Relaxed structures: ZnO

One point defect at a time was put into ZnO: O vacancy; Zn vacancy; H interstitial. The perfect cell has 32 atoms. Its lattice was held, and the atoms relaxed.

A neutral O vacancy in ZnO (P42/mnm), 32-atom cell, relaxed in PBE (VASP):
{"group": "Imm2", "cell": {"a": 7.952, "b": 13.149, "c": 7.952}, "sites": [["O", "2a", 0, 0, 0.1835], ["O", "2a", 0, 0, 0.8194], ["O", "2b", 0, 0.5, 0.8239], ["O", "4d", 0, 0.2509, 0.8179], ["O", "4d", 0, 0.2538, 0.1838], ["O", "8e", 0.1792, 0.3759, 0.4939], ["O", "8e", 0.1839, 0.1233, 0.5027], ["Zn", "4c", 0.1726, 0.5, 0.0149], ["Zn", "4c", 0.181, 0, 0.0008], ["Zn", "4d", 0, 0.125, 0.6828], ["Zn", "4d", 0, 0.1265, 0.3202], ["Zn", "4d", 0, 0.3757, 0.6785], ["Zn", "4d", 0, 0.3892, 0.3045], ["Zn", "8e", 0.1822, 0.2496, 0.9996]]}

A neutral Zn vacancy in ZnO (P42/mnm), 32-atom cell, spin-polarized, relaxed in PBE (VASP):
{"group": "Imm2", "cell": {"a": 7.952, "b": 13.149, "c": 7.952}, "sites": [["O", "4c", 0.1789, 0, 0.003], ["O", "4c", 0.2025, 0.5, 0.9683], ["O", "4d", 0, 0.1254, 0.6812], ["O", "4d", 0, 0.1275, 0.3175], ["O", "4d", 0, 0.3653, 0.3329], ["O", "4d", 0, 0.3763, 0.6856], ["O", "8e", 0.1807, 0.2488, 0.0014], ["Zn", "2a", 0, 0, 0.1876], ["Zn", "2a", 0, 0, 0.8185], ["Zn", "2b", 0, 0.5, 0.8338], ["Zn", "4d", 0, 0.2506, 0.818], ["Zn", "4d", 0, 0.253, 0.1817], ["Zn", "8e", 0.1806, 0.3773, 0.5001], ["Zn", "8e", 0.1824, 0.1265, 0.4991]]}

A neutral H interstitial in ZnO (P42/mnm), 32-atom cell, relaxed in PBE (VASP):
33
Lattice="5.6226 -5.6226 0 5.6226 5.6226 0 -5.6226 0 6.5743" pbc="T T T"
O 7.237 -3.79 0
Zn 4.682 -3.574 0
Zn 1.842 -1.805 0
O 3.85 -1.798 0
O 9.361 -1.751 0
Zn 7.336 -1.725 0
H 8.154 1.327 0
O 7.254 1.72 0
Zn 3.716 1.85 0
O 1.006 -1.086 1.624
O 4.481 1.063 1.638
Zn 4.574 4.616 1.62
O 4.648 -4.588 1.654
Zn 4.503 -0.963 1.687
O 6.549 -1.002 1.654
Zn 1.11 0.92 1.698
Zn 6.482 1.012 1.751
Zn 3.815 -3.783 3.238
O 1.782 -3.831 3.264
Zn 1.737 -1.798 3.32
O 3.774 -1.757 3.315
O 1.782 1.791 3.31
Zn 3.815 1.839 3.336
Zn 1.737 3.824 3.254
O 3.774 3.866 3.259
Zn 0.859 1.012 4.823
Zn 1.11 -4.702 4.877
Zn -1.12 -0.963 4.888
O 0.926 -1.002 4.92
O 4.648 1.034 4.92
O -1.141 1.063 4.937
Zn 4.574 -1.006 4.954
O 1.006 4.536 4.95
